Relaxed structures: Ga2PAs

Biaxial strain was applied to Ga2PAs in the (010) plane. Positive strain is tensile. Indices refer to the conventional cell of the ordered crystal (Pm). On the cubic axes of the simpler crystal in which P and As aren't told apart, (010) is of the type {110}. The atoms and the rest of the lattice relaxed, so that the only stress is the imposed one.

Ga2PAs (Pm), relaxed in LDA (VASP):
{"group": "Pm", "cell": {"a": 6.736, "b": 3.892, "c": 9.53, "beta": 90.02}, "sites": [["As", "1a", 0.0035, 0, 0.7504], ["As", "1a", 0.6678, 0, 0.0864], ["As", "1b", 0.172, 0.5, 0.09], ["Ga", "1a", 0.0032, 0, 0.0036], ["Ga", "1a", 0.3434, 0, 0.6677], ["Ga", "1a", 0.6688, 0, 0.3409], ["Ga", "1b", 0.1709, 0.5, 0.3449], ["Ga", "1b", 0.5034, 0.5, 0.9954], ["Ga", "1b", 0.8298, 0.5, 0.6652], ["P", "1a", 0.3379, 0, 0.4225], ["P", "1b", 0.503, 0.5, 0.7494], ["P", "1b", 0.8352, 0.5, 0.4195]]}

Ga2PAs (Pm), relaxed in PBE (GPAW):
{"group": "Pm", "cell": {"a": 6.923, "b": 3.999, "c": 9.794, "beta": 90.02}, "sites": [["As", "1a", 0.0034, 0, 0.7505], ["As", "1a", 0.668, 0, 0.0864], ["As", "1b", 0.1719, 0.5, 0.0897], ["Ga", "1a", 0.0032, 0, 0.0036], ["Ga", "1a", 0.343, 0, 0.6678], ["Ga", "1a", 0.6689, 0, 0.3408], ["Ga", "1b", 0.1709, 0.5, 0.3445], ["Ga", "1b", 0.5034, 0.5, 0.9958], ["Ga", "1b", 0.8301, 0.5, 0.6654], ["P", "1a", 0.3379, 0, 0.4225], ["P", "1b", 0.5031, 0.5, 0.7495], ["P", "1b", 0.8352, 0.5, 0.4196]]}

Ga2PAs (Pm), -1.2% biaxial strain in the (010) plane, relaxed in LDA (VASP):
{"group": "Pm", "cell": {"a": 6.656, "b": 3.919, "c": 9.416, "beta": 90.02}, "sites": [["As", "1a", 0.0026, 0, 0.7499], ["As", "1a", 0.6666, 0, 0.086], ["As", "1b", 0.171, 0.5, 0.0897], ["Ga", "1a", 0.0042, 0, 0.0042], ["Ga", "1a", 0.3445, 0, 0.6683], ["Ga", "1a", 0.6696, 0, 0.3413], ["Ga", "1b", 0.1718, 0.5, 0.3455], ["Ga", "1b", 0.5043, 0.5, 0.9957], ["Ga", "1b", 0.8308, 0.5, 0.6656], ["P", "1a", 0.337, 0, 0.4221], ["P", "1b", 0.5022, 0.5, 0.7489], ["P", "1b", 0.8343, 0.5, 0.4188]]}

Ga2PAs (Pm), -1.2% biaxial strain in the (010) plane, relaxed in PBE (GPAW):
{"group": "Pm", "cell": {"a": 6.84, "b": 4.027, "c": 9.677, "beta": 90.02}, "sites": [["As", "1a", 0.0025, 0, 0.75], ["As", "1a", 0.6669, 0, 0.086], ["As", "1b", 0.171, 0.5, 0.0895], ["Ga", "1a", 0.0041, 0, 0.0041], ["Ga", "1a", 0.3438, 0, 0.6683], ["Ga", "1a", 0.6698, 0, 0.3411], ["Ga", "1b", 0.1718, 0.5, 0.345], ["Ga", "1b", 0.5043, 0.5, 0.9961], ["Ga", "1b", 0.8309, 0.5, 0.6658], ["P", "1a", 0.3372, 0, 0.422], ["P", "1b", 0.5021, 0.5, 0.7491], ["P", "1b", 0.8346, 0.5, 0.419]]}

Ga2PAs (Pm), +1.2% biaxial strain in the (010) plane, relaxed in LDA (VASP):
{"group": "Pm", "cell": {"a": 6.817, "b": 3.867, "c": 9.645, "beta": 90.02}, "sites": [["As", "1a", 0.0042, 0, 0.7508], ["As", "1a", 0.669, 0, 0.0868], ["As", "1b", 0.173, 0.5, 0.0902], ["Ga", "1a", 0.0024, 0, 0.0031], ["Ga", "1a", 0.3424, 0, 0.6673], ["Ga", "1a", 0.6681, 0, 0.3406], ["Ga", "1b", 0.1702, 0.5, 0.3444], ["Ga", "1b", 0.5027, 0.5, 0.9951], ["Ga", "1b", 0.8288, 0.5, 0.6649], ["P", "1a", 0.3386, 0, 0.423], ["P", "1b", 0.5038, 0.5, 0.7499], ["P", "1b", 0.8358, 0.5, 0.4201]]}

Ga2PAs (Pm), +1.2% biaxial strain in the (010) plane, relaxed in PBE (GPAW):
{"group": "Pm", "cell": {"a": 7.006, "b": 3.974, "c": 9.912, "beta": 90.02}, "sites": [["As", "1a", 0.0042, 0, 0.7508], ["As", "1a", 0.6689, 0, 0.0868], ["As", "1b", 0.1726, 0.5, 0.0899], ["Ga", "1a", 0.0023, 0, 0.0031], ["Ga", "1a", 0.3423, 0, 0.6673], ["Ga", "1a", 0.6682, 0, 0.3405], ["Ga", "1b", 0.1701, 0.5, 0.344], ["Ga", "1b", 0.5027, 0.5, 0.9955], ["Ga", "1b", 0.8294, 0.5, 0.6651], ["P", "1a", 0.3385, 0, 0.4229], ["P", "1b", 0.5039, 0.5, 0.7499], ["P", "1b", 0.8358, 0.5, 0.4202]]}

Ga2PAs (Pm), +2.4% biaxial strain in the (010) plane, relaxed in LDA (VASP):
{"group": "Pm", "cell": {"a": 6.898, "b": 3.846, "c": 9.759, "beta": 90.02}, "sites": [["As", "1a", 0.0049, 0, 0.7512], ["As", "1a", 0.6698, 0, 0.0872], ["As", "1b", 0.1735, 0.5, 0.0903], ["Ga", "1a", 0.0015, 0, 0.0026], ["Ga", "1a", 0.3418, 0, 0.6669], ["Ga", "1a", 0.6676, 0, 0.3403], ["Ga", "1b", 0.1697, 0.5, 0.3439], ["Ga", "1b", 0.5019, 0.5, 0.9949], ["Ga", "1b", 0.8282, 0.5, 0.6647], ["P", "1a", 0.3392, 0, 0.4233], ["P", "1b", 0.5045, 0.5, 0.7502], ["P", "1b", 0.8364, 0.5, 0.4206]]}

Ga2PAs (Pm), +2.4% biaxial strain in the (010) plane, relaxed in PBE (GPAW):
{"group": "Pm", "cell": {"a": 7.09, "b": 3.953, "c": 10.029, "beta": 90.02}, "sites": [["As", "1a", 0.0048, 0, 0.7511], ["As", "1a", 0.6697, 0, 0.0871], ["As", "1b", 0.1732, 0.5, 0.0901], ["Ga", "1a", 0.0016, 0, 0.0027], ["Ga", "1a", 0.3418, 0, 0.667], ["Ga", "1a", 0.6677, 0, 0.3403], ["Ga", "1b", 0.1696, 0.5, 0.3436], ["Ga", "1b", 0.502, 0.5, 0.9952], ["Ga", "1b", 0.8288, 0.5, 0.6648], ["P", "1a", 0.339, 0, 0.4232], ["P", "1b", 0.5046, 0.5, 0.7501], ["P", "1b", 0.8362, 0.5, 0.4207]]}

Ga2PAs (Pm), +2.4% biaxial strain in the (010) plane, other dimensions held, relaxed in LDA (VASP):
{"group": "Pm", "cell": {"a": 6.898, "b": 3.892, "c": 9.759, "beta": 90.02}, "sites": [["As", "1a", 0.0042, 0, 0.7509], ["As", "1a", 0.6693, 0, 0.0868], ["As", "1b", 0.173, 0.5, 0.0899], ["Ga", "1a", 0.0022, 0, 0.003], ["Ga", "1a", 0.3421, 0, 0.6672], ["Ga", "1a", 0.6682, 0, 0.3406], ["Ga", "1b", 0.1702, 0.5, 0.3441], ["Ga", "1b", 0.5026, 0.5, 0.9951], ["Ga", "1b", 0.8286, 0.5, 0.6649], ["P", "1a", 0.3388, 0, 0.4231], ["P", "1b", 0.5039, 0.5, 0.75], ["P", "1b", 0.836, 0.5, 0.4204]]}

Ga2PAs (Pm), +2.4% biaxial strain in the (010) plane, other dimensions held, relaxed in PBE (GPAW):
{"group": "Pm", "cell": {"a": 7.09, "b": 3.999, "c": 10.029, "beta": 90.02}, "sites": [["As", "1a", 0.0043, 0, 0.7509], ["As", "1a", 0.6692, 0, 0.0868], ["As", "1b", 0.1727, 0.5, 0.0898], ["Ga", "1a", 0.0021, 0, 0.003], ["Ga", "1a", 0.3422, 0, 0.6672], ["Ga", "1a", 0.6681, 0, 0.3405], ["Ga", "1b", 0.1701, 0.5, 0.3438], ["Ga", "1b", 0.5026, 0.5, 0.9955], ["Ga", "1b", 0.8292, 0.5, 0.6651], ["P", "1a", 0.3386, 0, 0.4231], ["P", "1b", 0.5041, 0.5, 0.7499], ["P", "1b", 0.8358, 0.5, 0.4205]]}
